Computed properties of In3Te2 (R-3m)

The starting structure is a calculated one from the Alexandria database (agm003195045).

The geometry is from r2SCAN (VASP, 450 eV cutoff) under symmetry constraints. Values from PBEsol (VASP) and the machine-learned potential PET-MAD-S 1.6 follow a separate relaxation.

Computing times, on virtual CPUs of a shared Intel Xeon server
Method | k-points | One run
r2SCAN (VASP) | 10×10×10 | not given
r2SCAN (GPAW) | 10×10×10 | 13 min on 8 CPUs
PBEsol (VASP) | 10×10×10 | not given
TASK (VASP) | 10×10×10 | not given
HSE06 (VASP) | 8×8×8 | not given
PET-MAD-S 1.6 | n/a | under 1 s on 1 CPU
One run is the wall time to compute the 5-atom cell from scratch, at fixed geometry with those k-points, plus any analysis of its bands, orbitals and charges, which differs between methods. HSE06 (VASP) takes its exact exchange from every second k-point along each axis.

The density of states is a broadened average over interpolated bands, and can be 20% or more from the value at the Fermi level itself.

The crystal is trigonal (R-3m). Its primitive cell in POSCAR format:
In3Te2
1.0
2.1881 3.79 0
-2.1881 3.79 0
0 -2.5266 9.3393
In Te
3 2
Direct
0 0 0
0.202 0.202 0.6061
0.798 0.798 0.3939
0.4033 0.4033 0.21
0.5967 0.5967 0.79

At 0 K, PET-MAD-S 1.6 finds no imaginary vibration in a supercell of 80 atoms.

Property | Method and value
Formation energy (eV/atom) | r2SCAN gives −0.345, PBEsol gives −0.238, PET-MAD-S 1.6 gives −0.349
Volume per atom (Å³) | r2SCAN gives 30.98, PBEsol gives 29.71, PET-MAD-S 1.6 gives 30.69
Bulk modulus (GPa) | PET-MAD-S 1.6 gives 31
Density of states at E_F (states/eV per atom) | r2SCAN gives 0.32, PBEsol gives 0.34

It has no band gap in r2SCAN, and the states at the Fermi level are mainly In s and Te p. It has none in HSE06 either.